Relaxed structures: HfAsBi

In HfAsBi, a fraction x of the As atoms was replaced by Sb. Every composition used one cell of 12 atoms with 4 of these sites, and the atoms and the lattice relaxed.

HfAsBi (P4/nmm), relaxed in r2SCAN (our DFT code):
{"group": "P4/nmm", "origin": 2, "cell": {"a": 4.103, "c": 8.527}, "sites": [["As", "2c", 0.25, 0.25, 0.3765], ["Bi", "2a", 0.25, 0.75, 0], ["Hf", "2c", 0.25, 0.25, 0.6899]]}

HfAsBi (P4/nmm), relaxed in PBEsol (our DFT code):
{"group": "P4/nmm", "origin": 2, "cell": {"a": 4.08, "c": 8.378}, "sites": [["As", "2c", 0.25, 0.25, 0.3758], ["Bi", "2a", 0.25, 0.75, 0], ["Hf", "2c", 0.25, 0.25, 0.6947]]}

HfAsBi (P4/nmm), relaxed in mBEEF (VASP):
{"group": "P4/nmm", "origin": 2, "cell": {"a": 4.068, "c": 8.432}, "sites": [["As", "2c", 0.25, 0.25, 0.3788], ["Bi", "2a", 0.25, 0.75, 0], ["Hf", "2c", 0.25, 0.25, 0.694]]}

HfAsBi (P4/nmm), relaxed in HSE06 (our DFT code):
{"group": "P4/nmm", "origin": 2, "cell": {"a": 4.092, "c": 8.502}, "sites": [["As", "2c", 0.25, 0.25, 0.3771], ["Bi", "2a", 0.25, 0.75, 0], ["Hf", "2c", 0.25, 0.25, 0.6921]]}

HfAsBi (P4/nmm), relaxed in optB88-vdW (CP2K):
{"group": "P4/nmm", "origin": 2, "cell": {"a": 4.169, "c": 8.614}, "sites": [["As", "2c", 0.25, 0.25, 0.3758], ["Bi", "2a", 0.25, 0.75, 0], ["Hf", "2c", 0.25, 0.25, 0.6874]]}

Hf4SbAs3Bi4 (I4mm), unstable to distortion according to a learned potential, relaxed in PBEsol (our DFT code):
{"group": "I4mm", "cell": {"a": 5.818, "c": 16.864}, "sites": [["As", "2a", 0, 0, 0.5635], ["As", "4b", 0, 0.5, 0.4388], ["Bi", "8c", 0.2496, 0.2496, 0.2502], ["Hf", "2a", 0, 0, 0.4045], ["Hf", "2a", 0, 0, 0.8919], ["Hf", "4b", 0, 0.5, 0.1009], ["Sb", "2a", 0, 0, 0.0597]]}

Hf4SbAs3Bi4 (I4mm), unstable to distortion according to a learned potential, relaxed in optB88-vdW (CP2K):
{"group": "I4mm", "cell": {"a": 5.95, "c": 17.345}, "sites": [["As", "2a", 0, 0, 0.5638], ["As", "4b", 0, 0.5, 0.4392], ["Bi", "8c", 0.2497, 0.2497, 0.2503], ["Hf", "2a", 0, 0, 0.4095], ["Hf", "2a", 0, 0, 0.893], ["Hf", "4b", 0, 0.5, 0.0979], ["Sb", "2a", 0, 0, 0.0585]]}

Hf2SbAsBi2 (P4mm), relaxed in r2SCAN (our DFT code):
{"group": "P4mm", "cell": {"a": 4.171, "c": 8.633}, "sites": [["As", "1a", 0, 0, 0.381], ["Bi", "2c", 0, 0.5, 0.0026], ["Hf", "1a", 0, 0, 0.7043], ["Hf", "1b", 0.5, 0.5, 0.2892], ["Sb", "1b", 0.5, 0.5, 0.6204]]}

Hf2SbAsBi2 (P4mm), relaxed in PBEsol (our DFT code):
{"group": "P4mm", "cell": {"a": 4.143, "c": 8.487}, "sites": [["As", "1a", 0, 0, 0.3788], ["Bi", "2c", 0, 0.5, 0.0018], ["Hf", "1a", 0, 0, 0.7086], ["Hf", "1b", 0.5, 0.5, 0.2865], ["Sb", "1b", 0.5, 0.5, 0.6224]]}

Hf2SbAsBi2 (P4mm), relaxed in mBEEF (VASP):
{"group": "P4mm", "cell": {"a": 4.131, "c": 8.514}, "sites": [["As", "1a", 0, 0, 0.382], ["Bi", "2c", 0, 0.5, 0.0017], ["Hf", "1a", 0, 0, 0.7073], ["Hf", "1b", 0.5, 0.5, 0.287], ["Sb", "1b", 0.5, 0.5, 0.6202]]}

Hf2SbAsBi2 (P4mm), relaxed in HSE06 (our DFT code):
{"group": "P4mm", "cell": {"a": 4.155, "c": 8.62}, "sites": [["As", "1a", 0, 0, 0.3818], ["Bi", "2c", 0, 0.5, 0.0019], ["Hf", "1a", 0, 0, 0.7064], ["Hf", "1b", 0.5, 0.5, 0.2886], ["Sb", "1b", 0.5, 0.5, 0.6194]]}

Hf2SbAsBi2 (P4mm), relaxed in optB88-vdW (CP2K):
{"group": "P4mm", "cell": {"a": 4.243, "c": 8.71}, "sites": [["As", "1a", 0, 0, 0.3795], ["Bi", "2c", 0, 0.5, 0.003], ["Hf", "1a", 0, 0, 0.7023], ["Hf", "1b", 0.5, 0.5, 0.2905], ["Sb", "1b", 0.5, 0.5, 0.6217]]}

Hf4Sb3AsBi4 (I4mm), relaxed in PBEsol (our DFT code):
{"group": "I4mm", "cell": {"a": 5.896, "c": 17.101}, "sites": [["As", "2a", 0, 0, 0.4385], ["Bi", "8c", 0.2497, 0.2497, 0.7505], ["Hf", "2a", 0, 0, 0.112], ["Hf", "2a", 0, 0, 0.6033], ["Hf", "4b", 0, 0.5, 0.391], ["Sb", "2a", 0, 0, 0.9405], ["Sb", "4b", 0, 0.5, 0.0608]]}

Hf4Sb3AsBi4 (I4mm), relaxed in optB88-vdW (CP2K):
{"group": "I4mm", "cell": {"a": 6.045, "c": 17.532}, "sites": [["As", "2a", 0, 0, 0.4385], ["Bi", "8c", 0.2498, 0.2498, 0.7509], ["Hf", "2a", 0, 0, 0.1108], ["Hf", "2a", 0, 0, 0.5994], ["Hf", "4b", 0, 0.5, 0.3928], ["Sb", "2a", 0, 0, 0.9408], ["Sb", "4b", 0, 0.5, 0.0606]]}

HfSbBi (P4/nmm), relaxed in r2SCAN (our DFT code):
{"group": "P4/nmm", "origin": 2, "cell": {"a": 4.226, "c": 8.735}, "sites": [["Bi", "2a", 0.25, 0.75, 0], ["Hf", "2c", 0.25, 0.25, 0.7205], ["Sb", "2c", 0.25, 0.25, 0.3806]]}

HfSbBi (P4/nmm), relaxed in PBEsol (our DFT code):
{"group": "P4/nmm", "origin": 2, "cell": {"a": 4.192, "c": 8.612}, "sites": [["Bi", "2a", 0.25, 0.75, 0], ["Hf", "2c", 0.25, 0.25, 0.7225], ["Sb", "2c", 0.25, 0.25, 0.3791]]}

HfSbBi (P4/nmm), relaxed in mBEEF (VASP):
{"group": "P4/nmm", "origin": 2, "cell": {"a": 4.181, "c": 8.61}, "sites": [["Bi", "2a", 0.25, 0.75, 0], ["Hf", "2c", 0.25, 0.25, 0.7226], ["Sb", "2c", 0.25, 0.25, 0.381]]}

HfSbBi (P4/nmm), relaxed in HSE06 (our DFT code):
{"group": "P4/nmm", "origin": 2, "cell": {"a": 4.207, "c": 8.728}, "sites": [["Bi", "2a", 0.25, 0.75, 0], ["Hf", "2c", 0.25, 0.25, 0.7209], ["Sb", "2c", 0.25, 0.25, 0.3819]]}

HfSbBi (P4/nmm), relaxed in optB88-vdW (CP2K):
{"group": "P4/nmm", "origin": 2, "cell": {"a": 4.303, "c": 8.816}, "sites": [["Bi", "2a", 0.25, 0.75, 0], ["Hf", "2c", 0.25, 0.25, 0.7193], ["Sb", "2c", 0.25, 0.25, 0.3787]]}
